Crystal record: TiCuAgF8 (P3m1)

TiCuAgF8 was modelled from TiAg2F8 (P-3m1) by replacing 50% of the Ag by Cu in an ordered pattern.

How was it computed?
The geometry is from r2SCAN (VASP, 520 eV cutoff) under symmetry constraints. Single-point runs followed with the hybrid HSE12s (VASP).

Computing times, on virtual CPUs of a shared Intel Xeon server
Method | k-points | One run
r2SCAN (VASP) | 6×6×8 | not given
r2SCAN (GPAW) | 6×6×8 | 37 min on 8 CPUs
rSCAN (GPAW) | 6×6×8 | 33 min on 8 CPUs
r2SCAN+SOC (VASP) | 6×6×8 | not given
mBEEF (VASP) | 6×6×8 | not given
HSE12s (VASP) | 3×3×4 | not given
PBEsol+DMFT (w2dynamics) | 8×6×6 | not given
One run is the wall time to compute the 11-atom cell from scratch, at fixed geometry with those k-points, plus any analysis of its bands, orbitals and charges, which differs between methods. DMFT's k-points and times are for primitive cells, which can have fewer atoms, and one run covers its bands and all the iterations of its loop.

A machine-learned potential finds that this structure, once disturbed, distorts and gains at least 62 meV per atom. r2SCAN tends to overstate a metal's moments. HSE12s is a refit of the screened hybrid HSE06, with more exact exchange of half the range. The density of states is a broadened average over interpolated bands, and can be 20% or more from the value at the Fermi level itself. The spins were started parallel, and another order may lie lower.

Where are the atoms?
The crystal is trigonal (P3m1). Its primitive cell in POSCAR format:
TiCuAgF8
1.0
6.3659 0 0
-3.183 5.5131 0
0 0 4.0328
F Ti Cu Ag
8 1 1 1
Direct
0.3333 0.6667 0.7457
0.6667 0.3333 0.2484
0.1517 0.8483 0.2461
0.8642 0.1358 0.7506
0.1517 0.3033 0.2461
0.8642 0.7283 0.7506
0.6967 0.8483 0.2461
0.2717 0.1358 0.7506
0 0 0.0239
0.3333 0.6667 0.2435
0.6667 0.3333 0.7486

What does the calculation predict?
Property | r2SCAN | HSE12s
Formation energy (eV/atom) | −2.408 | n/a
Spin moment per atom (μB) | 0.09 | 0.14
Volume per atom (Å³) | 12.87 | n/a
Density of states within 0.4 eV of E_F (states/eV per atom) | 0.15 | n/a

It has no band gap in r2SCAN, and the states at the Fermi level are mainly Ag d and F p. Local-orbital BLYP in the program SIESTA disagrees on the density of states within 0.4 eV of E_F, giving 0.69 states/eV per atom. LDA in the program GPAW disagrees on the density of states within 0.4 eV of E_F, giving 0.62 states/eV per atom. The hybrid HSE06 in the program VASP has no result, as it failed a test of convergence. Dynamical mean-field theory (PBEsol+DMFT in w2dynamics; U = 9.4 eV and J = 0.98 eV on Cu d; a static U of 12 eV on F p) describes the paramagnet at 600 K. Such results depend on U and J, and some true Mott insulators stay metals. The paramagnet is a Fermi liquid. It has a mass enhancement of 1.0 and unscreened d moments of up to 1.0 μB.

What is known of its stability?
At 0 K, the machine-learned potential SevenNet-0 finds it unstable, with imaginary vibration at the zone centre (down to 31i cm⁻¹).